Relaxed structures: In4GaAs5

One point defect at a time was put into In4GaAs5: In-on-As antisite (site 3 of 5); In vacancy (site 4 of 4). The perfect cell has 30 atoms. Its lattice was held, and the atoms relaxed.

In4GaAs5 (Cm), relaxed in PBEsol (GPAW):
{"group": "Cm", "cell": {"a": 14.063, "b": 4.244, "c": 10.391, "beta": 119.48}, "sites": [["As", "2a", 0.002, 0, 0.9972], ["As", "2a", 0.0897, 0.5, 0.3964], ["As", "2a", 0.2023, 0, 0.8032], ["As", "2a", 0.3092, 0.5, 0.216], ["As", "2a", 0.3963, 0, 0.586], ["Ga", "2a", 0.3996, 0, 0.3506], ["In", "2a", 0.1031, 0.5, 0.1526], ["In", "2a", 0.1964, 0, 0.547], ["In", "2a", 0.3032, 0.5, 0.9588], ["In", "2a", 0.4981, 0.5, 0.7423]]}

A neutral In-on-As antisite (site 3 of 5) in In4GaAs5 (Cm), 30-atom cell, relaxed in r2SCAN (VASP):
30
Lattice="7.056 -6.3848 0.0024 7.056 6.3848 0.0024 -5.1285 0 9.0813" pbc="T T T"
As 14.03 0 0.017
As 7.02 -2.093 0.07
As 7.02 2.093 0.07
In 9.636 -2.103 0.348
In 9.636 2.103 0.348
In 2.507 0 0.387
As 3.176 -2.132 1.753
As 10.277 0 1.777
As 3.176 2.132 1.753
In -1.287 0 2.34
In 5.733 -2.098 2.363
In 5.733 2.098 2.363
As 6.325 -4.241 3.76
As 6.488 0 3.765
As 6.325 4.241 3.76
In 1.875 -2.168 4.04
In 1.875 2.168 4.04
In 9.088 0 4.11
As 2.705 -4.228 5.487
In 2.78 0 5.537
As 2.705 4.228 5.487
Ga 5.138 -4.241 5.915
Ga 5.287 0 5.899
Ga 5.138 4.241 5.915
As 5.794 -2.149 7.121
As -1.418 0 7.129
As 5.794 2.149 7.121
In 1.296 -4.208 7.73
In 1.143 0 7.726
In 1.296 4.208 7.73

A neutral In-on-As antisite (site 3 of 5) in In4GaAs5 (Cm), 30-atom cell, relaxed in PBEsol (GPAW):
30
Lattice="7.0316 -6.3653 0 7.0316 6.3653 0 -5.1139 0 9.0456" pbc="T T T"
As 13.986 0 0.005
As 7.003 -2.093 0.064
As 7.003 2.093 0.064
In 9.605 -2.091 0.351
In 2.503 0 0.385
In 9.605 2.091 0.351
As 3.167 -2.126 1.738
As 3.167 2.126 1.738
As 10.238 0 1.779
In 5.71 -2.094 2.344
In -1.278 0 2.329
In 5.71 2.094 2.344
As 6.311 -4.228 3.729
As 6.433 0 3.738
As 6.311 4.228 3.729
In 1.87 -2.167 4.013
In 1.87 2.167 4.013
In 9.03 0 4.093
As 2.683 -4.217 5.457
In 2.745 0 5.495
As 2.683 4.217 5.457
Ga 5.123 -4.232 5.892
Ga 5.253 0 5.906
Ga 5.123 4.232 5.892
As 5.771 -2.144 7.104
As -1.389 0 7.108
As 5.771 2.144 7.104
In 1.292 -4.199 7.693
In 1.154 0 7.722
In 1.292 4.199 7.693

A neutral In vacancy (site 4 of 4) in In4GaAs5 (Cm), 30-atom cell, spin-polarized, relaxed in r2SCAN (VASP):
29
Lattice="7.056 -6.3848 0.0024 7.056 6.3848 0.0024 -5.1285 0 9.0813" pbc="T T T"
As 0.108 0 0.034
As 7.019 -2.104 0.052
As 7.019 2.104 0.052
In 9.636 -2.225 0.423
In 9.636 2.225 0.423
As 3.106 -1.852 1.646
As 3.106 1.852 1.646
As 10.287 0 1.771
In 5.64 -2.115 2.339
In -1.232 0 2.341
In 5.64 2.115 2.339
As 6.401 -4.246 3.779
As 6.394 0 3.773
As 6.401 4.246 3.779
In 2.004 -2.121 4.03
In 2.004 2.121 4.03
In 9.04 0 4.124
As 2.736 -4.234 5.469
As 2.681 0 5.489
As 2.736 4.234 5.469
Ga 5.174 -4.321 5.944
Ga 5.13 0 5.914
Ga 5.174 4.321 5.944
As 5.74 -2.134 7.133
As 5.74 2.134 7.133
As -1.458 0 7.289
In 1.301 -4.249 7.715
In 1.154 0 7.689
In 1.301 4.249 7.715

A neutral In vacancy (site 4 of 4) in In4GaAs5 (Cm), 30-atom cell, spin-polarized, relaxed in PBEsol (GPAW) (doubtful):
29
Lattice="7.0316 -6.3653 0 7.0316 6.3653 0 -5.1139 0 9.0456" pbc="T T T"
As 6.976 -2.121 0.036
As 6.976 2.121 0.036
As 0.459 0 0.079
In 9.585 -2.235 0.433
In 9.585 2.235 0.433
As 3.078 -1.785 1.603
As 3.078 1.785 1.603
As 10.251 0 1.752
In -1.194 0 2.17
In 5.599 -2.123 2.321
In 5.599 2.123 2.321
As 6.358 -4.264 3.732
As 6.37 0 3.745
As 6.358 4.264 3.732
In 1.975 -2.12 3.994
In 1.975 2.12 3.994
In 9.011 0 4.104
As 2.696 -4.214 5.459
As 2.635 0 5.457
As 2.696 4.214 5.459
Ga 5.146 -4.319 5.933
Ga 5.091 0 5.904
Ga 5.146 4.319 5.933
As 5.73 -2.129 7.121
As 5.73 2.129 7.121
As -1.496 0 7.346
In 1.295 -4.359 7.743
In 1.123 0 7.656
In 1.295 4.359 7.743
